Relaxed structures: ZnPd3

Superlattices of ZnPd3 and CoPd3 were built with (0001) interfaces. Each has n planes of Zn and then n of Co, and n was varied. Each stands free: its atoms and lattice relaxed, so the two kinds of layer share one in-plane lattice. The two pure crystals are given unstrained, in the same structure.

ZnPd3 (P63/mmc), relaxed in PBEsol:
{"group": "P6_3/mmc", "cell": {"a": 5.451, "c": 4.432}, "sites": [["Pd", "6h", 0.168, 0.336, 0.75], ["Zn", "2c", "1/3", "2/3", 0.25]]}
